Relaxed structures: TiSn3S7Te

In TiSn3S7Te, one S atom in 21 (site 2 of 7) was replaced by Cl, As or Se. All runs used one cell of 36 atoms, in which the atoms and the lattice relaxed.

TiSn3S7Te (P3m1), relaxed in r2SCAN+D3(BJ):
{"group": "P3m1", "cell": {"a": 3.646, "c": 24.152}, "sites": [["S", "1a", 0, 0, 0.1304], ["S", "1b", "1/3", "2/3", 0.3628], ["S", "1b", "1/3", "2/3", 0.8863], ["S", "1c", "2/3", "1/3", 0.0078], ["S", "1c", "2/3", "1/3", 0.2384], ["S", "1c", "2/3", "1/3", 0.4845], ["S", "1c", "2/3", "1/3", 0.7629], ["Sn", "1a", 0, 0, 0.4231], ["Sn", "1a", 0, 0, 0.9472], ["Sn", "1b", "1/3", "2/3", 0.7023], ["Te", "1a", 0, 0, 0.6201], ["Ti", "1b", "1/3", "2/3", 0.1841]]}

TiSn3S7Te (P3m1), relaxed in rVV10:
{"group": "P3m1", "cell": {"a": 3.678, "c": 24.505}, "sites": [["S", "1a", 0, 0, 0.8703], ["S", "1b", "1/3", "2/3", 0.1117], ["S", "1b", "1/3", "2/3", 0.6422], ["S", "1c", "2/3", "1/3", 0.2295], ["S", "1c", "2/3", "1/3", 0.5185], ["S", "1c", "2/3", "1/3", 0.7623], ["S", "1c", "2/3", "1/3", 0.9884], ["Sn", "1a", 0, 0, 0.05], ["Sn", "1a", 0, 0, 0.5809], ["Sn", "1b", "1/3", "2/3", 0.291], ["Te", "1a", 0, 0, 0.3886], ["Ti", "1b", "1/3", "2/3", 0.8166]]}

TiSn3S7Te (P3m1), relaxed in HSE06+D3(BJ):
{"group": "P3m1", "cell": {"a": 3.602, "c": 23.326}, "sites": [["S", "1a", 0, 0, 0.8714], ["S", "1b", "1/3", "2/3", 0.1161], ["S", "1b", "1/3", "2/3", 0.6378], ["S", "1c", "2/3", "1/3", 0.2361], ["S", "1c", "2/3", "1/3", 0.5123], ["S", "1c", "2/3", "1/3", 0.7596], ["S", "1c", "2/3", "1/3", 0.9909], ["Sn", "1a", 0, 0, 0.0533], ["Sn", "1a", 0, 0, 0.5757], ["Sn", "1b", "1/3", "2/3", 0.2985], ["Te", "1a", 0, 0, 0.3826], ["Ti", "1b", "1/3", "2/3", 0.8157]]}

Cl substituting for S (site 2 of 7) in TiSn3S7Te (P3m1), 1 in 21, relaxed in r2SCAN+D3(BJ):
{"group": "P31m", "cell": {"a": 6.336, "c": 24.147}, "sites": [["Cl", "1a", 0, 0, 0.989], ["S", "1a", 0, 0, 0.2372], ["S", "1a", 0, 0, 0.5154], ["S", "1a", 0, 0, 0.7616], ["S", "2b", "1/3", "2/3", 0.2368], ["S", "2b", "1/3", "2/3", 0.5154], ["S", "2b", "1/3", "2/3", 0.7615], ["S", "2b", "1/3", "2/3", 0.9918], ["S", "3c", 0, 0.3225, 0.1146], ["S", "3c", 0, 0.3333, 0.6367], ["S", "3c", 0, 0.6664, 0.8693], ["Sn", "3c", 0, 0.3335, 0.2978], ["Sn", "3c", 0, 0.6504, 0.0553], ["Sn", "3c", 0, 0.6667, 0.5766], ["Te", "3c", 0, 0.6667, 0.3796], ["Ti", "3c", 0, 0.3334, 0.8153]]}

Cl substituting for S (site 2 of 7) in TiSn3S7Te (P3m1), 1 in 21, relaxed in rVV10:
{"group": "P31m", "cell": {"a": 6.423, "c": 24.214}, "sites": [["Cl", "1a", 0, 0, 0.9855], ["S", "1a", 0, 0, 0.2327], ["S", "1a", 0, 0, 0.516], ["S", "1a", 0, 0, 0.7615], ["S", "2b", "1/3", "2/3", 0.2319], ["S", "2b", "1/3", "2/3", 0.516], ["S", "2b", "1/3", "2/3", 0.7613], ["S", "2b", "1/3", "2/3", 0.9889], ["S", "3c", 0, 0.3231, 0.1149], ["S", "3c", 0, 0.3333, 0.6404], ["S", "3c", 0, 0.6659, 0.8696], ["Sn", "3c", 0, 0.3338, 0.2945], ["Sn", "3c", 0, 0.6507, 0.0541], ["Sn", "3c", 0, 0.6667, 0.5788], ["Te", "3c", 0, 0.6673, 0.3849], ["Ti", "3c", 0, 0.3337, 0.8154]]}

Cl substituting for S (site 2 of 7) in TiSn3S7Te (P3m1), 1 in 21, relaxed in HSE06+D3(BJ):
{"group": "P31m", "cell": {"a": 6.26, "c": 23.317}, "sites": [["Cl", "1a", 0, 0, 0.9883], ["S", "1a", 0, 0, 0.2364], ["S", "1a", 0, 0, 0.5121], ["S", "1a", 0, 0, 0.759], ["S", "2b", "1/3", "2/3", 0.2357], ["S", "2b", "1/3", "2/3", 0.5121], ["S", "2b", "1/3", "2/3", 0.759], ["S", "2b", "1/3", "2/3", 0.991], ["S", "3c", 0, 0.3224, 0.1176], ["S", "3c", 0, 0.3333, 0.6372], ["S", "3c", 0, 0.6663, 0.8706], ["Sn", "3c", 0, 0.3337, 0.2988], ["Sn", "3c", 0, 0.6504, 0.0565], ["Sn", "3c", 0, 0.6666, 0.5752], ["Te", "3c", 0, 0.6671, 0.3822], ["Ti", "3c", 0, 0.3334, 0.8147]]}

As substituting for S (site 2 of 7) in TiSn3S7Te (P3m1), 1 in 21, relaxed in r2SCAN+D3(BJ):
{"group": "P31m", "cell": {"a": 6.329, "c": 23.984}, "sites": [["As", "1a", 0, 0, 0.9865], ["S", "1a", 0, 0, 0.2353], ["S", "1a", 0, 0, 0.515], ["S", "1a", 0, 0, 0.7619], ["S", "2b", "1/3", "2/3", 0.2353], ["S", "2b", "1/3", "2/3", 0.515], ["S", "2b", "1/3", "2/3", 0.7621], ["S", "2b", "1/3", "2/3", 0.9929], ["S", "3c", 0, 0.3334, 0.6372], ["S", "3c", 0, 0.3413, 0.117], ["S", "3c", 0, 0.668, 0.8704], ["Sn", "3c", 0, 0.3334, 0.2958], ["Sn", "3c", 0, 0.6666, 0.5768], ["Sn", "3c", 0, 0.6673, 0.0543], ["Te", "3c", 0, 0.6668, 0.3786], ["Ti", "3c", 0, 0.3337, 0.8168]]}

As substituting for S (site 2 of 7) in TiSn3S7Te (P3m1), 1 in 21, relaxed in rVV10:
{"group": "P31m", "cell": {"a": 6.442, "c": 23.898}, "sites": [["As", "1a", 0, 0, 0.9841], ["S", "1a", 0, 0, 0.2308], ["S", "1a", 0, 0, 0.515], ["S", "1a", 0, 0, 0.7618], ["S", "2b", "1/3", "2/3", 0.2305], ["S", "2b", "1/3", "2/3", 0.5149], ["S", "2b", "1/3", "2/3", 0.7627], ["S", "2b", "1/3", "2/3", 0.9904], ["S", "3c", 0, 0.3335, 0.6407], ["S", "3c", 0, 0.3413, 0.1177], ["S", "3c", 0, 0.6697, 0.8716], ["Sn", "3c", 0, 0.3336, 0.2928], ["Sn", "3c", 0, 0.6652, 0.0533], ["Sn", "3c", 0, 0.6666, 0.5785], ["Te", "3c", 0, 0.6674, 0.382], ["Ti", "3c", 0, 0.3328, 0.8172]]}

As substituting for S (site 2 of 7) in TiSn3S7Te (P3m1), 1 in 21, relaxed in HSE06+D3(BJ):
{"group": "P31m", "cell": {"a": 6.244, "c": 23.184}, "sites": [["As", "1a", 0, 0, 0.9849], ["S", "1a", 0, 0, 0.234], ["S", "1a", 0, 0, 0.5119], ["S", "1a", 0, 0, 0.7595], ["S", "2b", "1/3", "2/3", 0.2342], ["S", "2b", "1/3", "2/3", 0.5119], ["S", "2b", "1/3", "2/3", 0.7596], ["S", "2b", "1/3", "2/3", 0.9919], ["S", "3c", 0, 0.3334, 0.638], ["S", "3c", 0, 0.342, 0.1198], ["S", "3c", 0, 0.6679, 0.8719], ["Sn", "3c", 0, 0.3333, 0.2963], ["Sn", "3c", 0, 0.6666, 0.5758], ["Sn", "3c", 0, 0.6685, 0.055], ["Te", "3c", 0, 0.6667, 0.3816], ["Ti", "3c", 0, 0.3339, 0.8165]]}

Se substituting for S (site 2 of 7) in TiSn3S7Te (P3m1), 1 in 21, relaxed in r2SCAN+D3(BJ):
{"group": "P31m", "cell": {"a": 6.329, "c": 24.228}, "sites": [["S", "1a", 0, 0, 0.2381], ["S", "1a", 0, 0, 0.5154], ["S", "1a", 0, 0, 0.7609], ["S", "2b", "1/3", "2/3", 0.2381], ["S", "2b", "1/3", "2/3", 0.5154], ["S", "2b", "1/3", "2/3", 0.7609], ["S", "2b", "1/3", "2/3", 0.9939], ["S", "3c", 0, 0.3325, 0.115], ["S", "3c", 0, "1/3", 0.6365], ["S", "3c", 0, 0.6663, 0.8683], ["Se", "1a", 0, 0, 0.9876], ["Sn", "3c", 0, 0.3334, 0.2983], ["Sn", "3c", 0, 0.6637, 0.0543], ["Sn", "3c", 0, 0.6667, 0.5765], ["Te", "3c", 0, 0.6667, 0.3801], ["Ti", "3c", 0, 0.3335, 0.8148]]}

Se substituting for S (site 2 of 7) in TiSn3S7Te (P3m1), 1 in 21, relaxed in rVV10:
{"group": "P31m", "cell": {"a": 6.423, "c": 24.223}, "sites": [["S", "1a", 0, 0, 0.2328], ["S", "1a", 0, 0, 0.5158], ["S", "1a", 0, 0, 0.761], ["S", "2b", "1/3", "2/3", 0.2328], ["S", "2b", "1/3", "2/3", 0.5158], ["S", "2b", "1/3", "2/3", 0.761], ["S", "2b", "1/3", "2/3", 0.9916], ["S", "3c", 0, 0.3327, 0.1158], ["S", "3c", 0, 0.3333, 0.6402], ["S", "3c", 0, 0.6664, 0.8691], ["Se", "1a", 0, 0, 0.9849], ["Sn", "3c", 0, 0.3334, 0.2945], ["Sn", "3c", 0, 0.6634, 0.0535], ["Sn", "3c", 0, 0.6667, 0.5786], ["Te", "3c", 0, 0.6667, 0.3841], ["Ti", "3c", 0, 0.3335, 0.8153]]}

Se substituting for S (site 2 of 7) in TiSn3S7Te (P3m1), 1 in 21, relaxed in HSE06+D3(BJ):
{"group": "P31m", "cell": {"a": 6.253, "c": 23.375}, "sites": [["S", "1a", 0, 0, 0.2371], ["S", "1a", 0, 0, 0.5123], ["S", "1a", 0, 0, 0.7588], ["S", "2b", "1/3", "2/3", 0.2371], ["S", "2b", "1/3", "2/3", 0.5123], ["S", "2b", "1/3", "2/3", 0.7587], ["S", "2b", "1/3", "2/3", 0.9925], ["S", "3c", 0, 0.3325, 0.1174], ["S", "3c", 0, 0.3333, 0.6372], ["S", "3c", 0, 0.6661, 0.87], ["Se", "1a", 0, 0, 0.9862], ["Sn", "3c", 0, 0.3334, 0.2993], ["Sn", "3c", 0, 0.6637, 0.0549], ["Sn", "3c", 0, 0.6667, 0.5754], ["Te", "3c", 0, 0.6667, 0.3827], ["Ti", "3c", 0, 0.3334, 0.8146]]}
